Relaxed structures: HfZrN2

The Zr and Hf atoms of HfZrN2 were arranged in different patterns on the sites that they share. All patterns used one cell of 12 atoms with 6 of these sites, and the atoms and the lattice relaxed.

HfZrN2 (C2), relaxed in PBEsol (Quantum ESPRESSO):
{"group": "C2", "cell": {"a": 5.54, "b": 9.611, "c": 5.538, "beta": 109.47}, "sites": [["Hf", "2a", 0, 0.6669, 0], ["Hf", "2a", 0, 0.9989, 0], ["Hf", "2b", 0, 0.1674, 0.5], ["N", "4c", 0.2459, 0.0051, 0.7529], ["N", "4c", 0.2462, 0.8307, 0.2466], ["N", "4c", 0.2464, 0.1642, 0.2469], ["Zr", "2a", 0, 0.3345, 0], ["Zr", "2b", 0, 0.4983, 0.5], ["Zr", "2b", 0, 0.834, 0.5]]}

HfZrN2 (C2/m), C2/m order, relaxed in r2SCAN (VASP):
{"group": "C2/m", "cell": {"a": 5.581, "b": 9.647, "c": 5.568, "beta": 109.42}, "sites": [["Hf", "2b", 0, 0.5, 0], ["Hf", "4h", 0, 0.3328, 0.5], ["N", "4i", 0.2345, 0.5, 0.7448], ["N", "8j", 0.2446, 0.3331, 0.2539], ["Zr", "2c", 0, 0, 0.5], ["Zr", "4g", 0, 0.1655, 0]]}

HfZrN2 (C2/m), C2/m order, relaxed in PBEsol (Quantum ESPRESSO):
{"group": "C2/m", "cell": {"a": 5.547, "b": 9.597, "c": 5.539, "beta": 109.45}, "sites": [["Hf", "2d", 0, 0.5, 0.5], ["Hf", "4g", 0, 0.3328, 0], ["N", "4i", 0.2385, 0.5, 0.2463], ["N", "8j", 0.2459, 0.3333, 0.7528], ["Zr", "2a", 0, 0, 0], ["Zr", "4h", 0, 0.166, 0.5]]}

HfZrN2 (C2/m), R-3m order, relaxed in r2SCAN (VASP):
{"group": "C2/m", "cell": {"a": 5.556, "b": 3.209, "c": 5.604, "beta": 109.24}, "sites": [["Hf", "2d", 0, 0.5, 0.5], ["N", "4i", 0.2451, 0, 0.7358], ["Zr", "2a", 0, 0, 0]]}

HfZrN2 (C2/m), R-3m order, relaxed in PBEsol (Quantum ESPRESSO):
{"group": "C2/m", "cell": {"a": 5.533, "b": 3.195, "c": 5.556, "beta": 109.33}, "sites": [["Hf", "2d", 0, 0.5, 0.5], ["N", "4i", 0.2465, 0, 0.74], ["Zr", "2a", 0, 0, 0]]}
